Relaxed structures: InGaAlN3

A uniaxial stress strained InGaAlN3 along [0001]. Positive strain is tensile. Indices refer to the conventional cell of the ordered crystal (P3m1). The atoms and the rest of the lattice relaxed, so that the only stress is the imposed one.

InGaAlN3 (P3m1), -1% uniaxial strain along [0001], relaxed in r2SCAN (VASP):
{"group": "P3m1", "cell": {"a": 3.27, "c": 8.001}, "sites": [["Al", "1a", 0, 0, 0.6769], ["Ga", "1b", "1/3", "2/3", 0.9891], ["In", "1c", "2/3", "1/3", 0.3371], ["N", "1a", 0, 0, 0.9105], ["N", "1b", "1/3", "2/3", 0.2278], ["N", "1c", "2/3", "1/3", 0.6087]]}

InGaAlN3 (P3m1), -1% uniaxial strain along [0001], relaxed in PBEsol (Quantum ESPRESSO):
{"group": "P3m1", "cell": {"a": 3.268, "c": 7.991}, "sites": [["Al", "1a", 0, 0, 0.6764], ["Ga", "1b", "1/3", "2/3", 0.9889], ["In", "1c", "2/3", "1/3", 0.3372], ["N", "1a", 0, 0, 0.9114], ["N", "1b", "1/3", "2/3", 0.2277], ["N", "1c", "2/3", "1/3", 0.6084]]}

InGaAlN3 (P3m1), +1% uniaxial strain along [0001], relaxed in r2SCAN (VASP):
{"group": "P3m1", "cell": {"a": 3.257, "c": 8.163}, "sites": [["Al", "1a", 0, 0, 0.6779], ["Ga", "1b", "1/3", "2/3", 0.9902], ["In", "1c", "2/3", "1/3", 0.3383], ["N", "1a", 0, 0, 0.9092], ["N", "1b", "1/3", "2/3", 0.2265], ["N", "1c", "2/3", "1/3", 0.6078]]}

InGaAlN3 (P3m1), +1% uniaxial strain along [0001], relaxed in PBEsol (Quantum ESPRESSO):
{"group": "P3m1", "cell": {"a": 3.254, "c": 8.152}, "sites": [["Al", "1a", 0, 0, 0.6774], ["Ga", "1b", "1/3", "2/3", 0.9902], ["In", "1c", "2/3", "1/3", 0.3385], ["N", "1a", 0, 0, 0.91], ["N", "1b", "1/3", "2/3", 0.2265], ["N", "1c", "2/3", "1/3", 0.6073]]}

InGaAlN3 (P3m1), +2% uniaxial strain along [0001], relaxed in r2SCAN (VASP):
{"group": "P3m1", "cell": {"a": 3.25, "c": 8.243}, "sites": [["Al", "1a", 0, 0, 0.6784], ["Ga", "1b", "1/3", "2/3", 0.9908], ["In", "1c", "2/3", "1/3", 0.3388], ["N", "1a", 0, 0, 0.9087], ["N", "1b", "1/3", "2/3", 0.2259], ["N", "1c", "2/3", "1/3", 0.6074]]}

InGaAlN3 (P3m1), +2% uniaxial strain along [0001], relaxed in PBEsol (Quantum ESPRESSO):
{"group": "P3m1", "cell": {"a": 3.248, "c": 8.233}, "sites": [["Al", "1a", 0, 0, 0.6779], ["Ga", "1b", "1/3", "2/3", 0.9908], ["In", "1c", "2/3", "1/3", 0.339], ["N", "1a", 0, 0, 0.9095], ["N", "1b", "1/3", "2/3", 0.2259], ["N", "1c", "2/3", "1/3", 0.6069]]}

InGaAlN3 (P3m1), +2% uniaxial strain along [0001], other dimensions held, relaxed in r2SCAN (VASP):
{"group": "P3m1", "cell": {"a": 3.263, "c": 8.243}, "sites": [["Al", "1a", 0, 0, 0.6783], ["Ga", "1b", "1/3", "2/3", 0.9907], ["In", "1c", "2/3", "1/3", 0.3383], ["N", "1a", 0, 0, 0.9089], ["N", "1b", "1/3", "2/3", 0.2262], ["N", "1c", "2/3", "1/3", 0.6075]]}

InGaAlN3 (P3m1), +2% uniaxial strain along [0001], other dimensions held, relaxed in PBEsol (Quantum ESPRESSO):
{"group": "P3m1", "cell": {"a": 3.261, "c": 8.233}, "sites": [["Al", "1a", 0, 0, 0.6778], ["Ga", "1b", "1/3", "2/3", 0.9907], ["In", "1c", "2/3", "1/3", 0.3386], ["N", "1a", 0, 0, 0.9097], ["N", "1b", "1/3", "2/3", 0.2262], ["N", "1c", "2/3", "1/3", 0.607]]}
